Relaxed structures: NbW2Mo4

In NbW2Mo4, every Mo atom was replaced by Co or Re. Each began in the structure of NbW2Mo4, and the atoms and the lattice relaxed within its symmetry.

NbW2Mo4 (I4mm), relaxed in PBEsol (VASP):
{"group": "I4mm", "cell": {"a": 3.154, "c": 22.135}, "sites": [["Mo", "2a", 0, 0, 0.2863], ["Mo", "2a", 0, 0, 0.428], ["Mo", "2a", 0, 0, 0.5689], ["Mo", "2a", 0, 0, 0.9996], ["Nb", "2a", 0, 0, 0.142], ["W", "2a", 0, 0, 0.7168], ["W", "2a", 0, 0, 0.8583]]}

NbW2Co4 (I4mm), spin-polarized, unstable to distortion according to a learned potential, relaxed in PBEsol (VASP):
{"group": "I4mm", "cell": {"a": 3.07, "c": 19.181}, "sites": [["Co", "2a", 0, 0, 0.2918], ["Co", "2a", 0, 0, 0.432], ["Co", "2a", 0, 0, 0.5597], ["Co", "2a", 0, 0, 0.996], ["Nb", "2a", 0, 0, 0.1308], ["W", "2a", 0, 0, 0.7214], ["W", "2a", 0, 0, 0.8684]]}

NbW2Re4 (I4mm), unstable to distortion according to a learned potential, relaxed in PBEsol (VASP):
{"group": "I4mm", "cell": {"a": 3.126, "c": 21.972}, "sites": [["Nb", "2a", 0, 0, 0.1418], ["Re", "2a", 0, 0, 0.2867], ["Re", "2a", 0, 0, 0.4264], ["Re", "2a", 0, 0, 0.57], ["Re", "2a", 0, 0, 0.9996], ["W", "2a", 0, 0, 0.716], ["W", "2a", 0, 0, 0.8594]]}

NbW2Co4 (I4mm), held on the lattice of NbW2Mo4, spin-polarized, relaxed in r2SCAN (VASP):
{"group": "I4mm", "cell": {"a": 3.176, "c": 22.312}, "sites": [["Co", "2a", 0, 0, 0.2899], ["Co", "2a", 0, 0, 0.427], ["Co", "2a", 0, 0, 0.5628], ["Co", "2a", 0, 0, 0.9977], ["Nb", "2a", 0, 0, 0.1422], ["W", "2a", 0, 0, 0.7213], ["W", "2a", 0, 0, 0.8591]]}

NbW2Co4 (I4mm), held on the lattice of NbW2Mo4, spin-polarized, relaxed in PBEsol (VASP):
{"group": "I4mm", "cell": {"a": 3.154, "c": 22.135}, "sites": [["Co", "2a", 0, 0, 0.2975], ["Co", "2a", 0, 0, 0.4246], ["Co", "2a", 0, 0, 0.5491], ["Co", "2a", 0, 0, 0.993], ["Nb", "2a", 0, 0, 0.1325], ["W", "2a", 0, 0, 0.7311], ["W", "2a", 0, 0, 0.8722]]}
